Relaxed structures: In2PAs

Biaxial strain was applied to In2PAs in the (001) plane. Positive strain is tensile. The atoms and the rest of the lattice relaxed, so that the only stress is the imposed one.

In2PAs (Pmm2), +1.5% biaxial strain in the (001) plane, relaxed in PBEsol (VASP):
{"group": "Pmm2", "cell": {"a": 4.298, "b": 4.298, "c": 17.622}, "sites": [["As", "1b", 0, 0.5, 0.0814], ["As", "1b", 0, 0.5, 0.7478], ["As", "1c", 0.5, 0, 0.2541], ["In", "1a", 0, 0, 0.3404], ["In", "1a", 0, 0, 0.6617], ["In", "1a", 0, 0, 0.9951], ["In", "1d", 0.5, 0.5, 0.1678], ["In", "1d", 0.5, 0.5, 0.5011], ["In", "1d", 0.5, 0.5, 0.834], ["P", "1b", 0, 0.5, 0.4208], ["P", "1c", 0.5, 0, 0.5813], ["P", "1c", 0.5, 0, 0.9145]]}

In2PAs (Pmm2), +3% biaxial strain in the (001) plane, relaxed in PBEsol (VASP):
{"group": "Pmm2", "cell": {"a": 4.361, "b": 4.362, "c": 17.306}, "sites": [["As", "1b", 0, 0.5, 0.0813], ["As", "1b", 0, 0.5, 0.7478], ["As", "1c", 0.5, 0, 0.2542], ["In", "1a", 0, 0, 0.3406], ["In", "1a", 0, 0, 0.6616], ["In", "1a", 0, 0, 0.995], ["In", "1d", 0.5, 0.5, 0.1678], ["In", "1d", 0.5, 0.5, 0.5011], ["In", "1d", 0.5, 0.5, 0.834], ["P", "1b", 0, 0.5, 0.4209], ["P", "1c", 0.5, 0, 0.5813], ["P", "1c", 0.5, 0, 0.9145]]}

In2PAs (Pmm2), +4.5% biaxial strain in the (001) plane, relaxed in PBEsol (VASP):
{"group": "Pmm2", "cell": {"a": 4.425, "b": 4.425, "c": 16.982}, "sites": [["As", "1b", 0, 0.5, 0.0813], ["As", "1b", 0, 0.5, 0.7477], ["As", "1c", 0.5, 0, 0.2544], ["In", "1a", 0, 0, 0.3408], ["In", "1a", 0, 0, 0.6614], ["In", "1a", 0, 0, 0.9948], ["In", "1d", 0.5, 0.5, 0.1678], ["In", "1d", 0.5, 0.5, 0.5011], ["In", "1d", 0.5, 0.5, 0.834], ["P", "1b", 0, 0.5, 0.4211], ["P", "1c", 0.5, 0, 0.5812], ["P", "1c", 0.5, 0, 0.9144]]}

In2PAs (Pmm2), +4.5% biaxial strain in the (001) plane, other dimensions held, relaxed in PBEsol (VASP):
{"group": "Pmm2", "cell": {"a": 4.425, "b": 4.425, "c": 17.922}, "sites": [["As", "1b", 0, 0.5, 0.0814], ["As", "1b", 0, 0.5, 0.7479], ["As", "1c", 0.5, 0, 0.2541], ["In", "1a", 0, 0, 0.3404], ["In", "1a", 0, 0, 0.6618], ["In", "1a", 0, 0, 0.9951], ["In", "1d", 0.5, 0.5, 0.1677], ["In", "1d", 0.5, 0.5, 0.5011], ["In", "1d", 0.5, 0.5, 0.8339], ["P", "1b", 0, 0.5, 0.4208], ["P", "1c", 0.5, 0, 0.5813], ["P", "1c", 0.5, 0, 0.9145]]}
